Relaxed structures: FeNiSe4

Films of FeNiSe4 were cut with (001) or (010) faces. Each has the bulk's composition, and bare surfaces. The in-plane lattice was held at the bulk's, and all atoms relaxed.

The (001) surface of FeNiSe4 (P21/c), 11.5 Å film, spin-polarized, relaxed in PBEsol:
24
Lattice="5.7562 0 0 0 5.7824 0 0 0 23.1633" pbc="T T F"
Se 1.977 2.051 6.507
Se 0.69 4.965 6.49
Fe 2.675 0.048 7.378
Ni 5.687 2.889 7.354
Se 4.879 0.699 7.724
Se 3.451 3.619 7.85
Se 2.113 0.775 9.412
Se 0.689 3.637 9.479
Fe 2.802 2.918 10.138
Ni 5.697 0.042 10.15
Se 4.944 2.207 10.804
Se 3.504 5.063 10.879
Se 2.147 2.172 12.284
Se 0.707 5.098 12.359
Fe 2.849 0.027 13.025
Ni 5.71 2.933 13.013
Se 4.961 0.746 13.684
Se 3.538 3.666 13.751
Se 2.2 0.727 15.314
Se 0.771 3.59 15.439
Fe 2.976 2.939 15.786
Ni 5.72 5.78 15.809
Se 4.96 2.074 16.673
Se 3.674 4.942 16.656

The (010) surface of FeNiSe4 (P21/c), 11.6 Å film, spin-polarized, relaxed in PBEsol:
24
Lattice="5.7642 -0.0001 0 -0.0422 5.7561 0 0 0 23.181" pbc="T T F"
Se 2.064 2.069 6.517
Se 0.751 4.893 6.496
Fe 0.062 2.892 7.398
Ni 2.783 5.751 7.356
Se 5.061 0.724 7.728
Se 3.604 3.543 7.883
Se 0.724 3.607 9.416
Se 2.177 0.789 9.479
Ni 5.753 0.052 10.136
Fe 2.838 2.926 10.152
Se 3.529 5.048 10.836
Se 4.984 2.241 10.883
Se 2.102 2.241 12.298
Se 0.647 5.048 12.345
Ni 2.871 0.052 13.045
Fe 5.72 2.926 13.029
Se 5.059 0.789 13.702
Se 3.606 3.607 13.765
Se 0.722 3.543 15.298
Se 2.179 0.724 15.453
Fe 2.944 2.891 15.783
Ni 5.665 5.751 15.825
Se 4.946 2.069 16.664
Se 3.633 4.893 16.685
